Relaxed structures: MgCd3O4

Films of MgCd3O4 with (010) faces were cut to different thicknesses. Each has the bulk's composition, and bare surfaces. Indices refer to the conventional cell of the ordered crystal (Amm2). The in-plane lattice was held at the bulk's, and all atoms relaxed.

MgCd3O4 (Amm2), relaxed in PBEsol (VASP):
{"group": "Amm2", "cell": {"a": 3.507, "b": 8.659, "c": 8.302}, "sites": [["Cd", "2a", 0, 0, 0.6792], ["Cd", "4e", 0.5, 0.1855, 0.0103], ["Mg", "2a", 0, 0, 0.3175], ["O", "2b", 0.5, 0, 0.1991], ["O", "2b", 0.5, 0, 0.8269], ["O", "4d", 0, 0.171, 0.4784]]}

The (010) surface of MgCd3O4 (Amm2), 4.3 Å film, relaxed in PBEsol (VASP):
8
Lattice="8.3023 0 0 0 3.5075 0 0 0 16.2131" pbc="T T F"
Cd 4.045 1.754 6.528
O 0.165 0 6.731
Mg 1.52 0 8.107
Cd 6.888 0 8.107
O 2.552 1.754 8.107
O 5.526 1.754 8.107
O 0.165 0 9.482
Cd 4.045 1.754 9.685

The (010) surface of MgCd3O4 (Amm2), 8.7 Å film, relaxed in PBEsol (VASP):
16
Lattice="8.3023 0 0 0 3.5075 0 0 0 20.5424" pbc="T T F"
O 0.46 0 6.629
Cd 3.728 1.754 6.67
Cd 6.933 0 7.639
O 5.561 1.754 7.806
Mg 1.477 0 8.28
O 2.465 1.754 8.385
O 0.015 0 9.589
Cd 4.267 1.754 9.738
Cd 0.116 1.754 10.804
O 4.166 0 10.954
O 6.616 1.754 12.157
Mg 5.628 0 12.262
O 1.41 1.754 12.737
Cd 2.782 0 12.903
O 4.612 0 13.913
Cd 7.879 1.754 13.872

The (010) surface of MgCd3O4 (Amm2), 13.0 Å film, relaxed in PBEsol (VASP):
24
Lattice="8.3023 0 0 0 3.5075 0 0 0 24.8717" pbc="T T F"
O 2.092 0 6.642
Cd 3.205 1.754 6.746
O 5.068 1.754 7.912
Mg 1.378 0 8.467
Cd 6.147 0 8.513
O 1.969 1.754 9.179
O 7.985 0 9.474
Cd 3.949 1.754 9.933
Cd 0.21 1.754 10.769
O 4.737 0 10.948
Cd 2.996 0 12.436
Mg 6.079 0 12.436
O 1.752 1.754 12.436
O 7.02 1.754 12.436
O 4.737 0 13.923
Cd 0.21 1.754 14.103
Cd 3.949 1.754 14.939
O 7.985 0 15.398
O 1.969 1.754 15.693
Mg 1.378 0 16.405
Cd 6.147 0 16.358
O 5.068 1.754 16.96
Cd 3.205 1.754 18.125
O 2.092 0 18.229
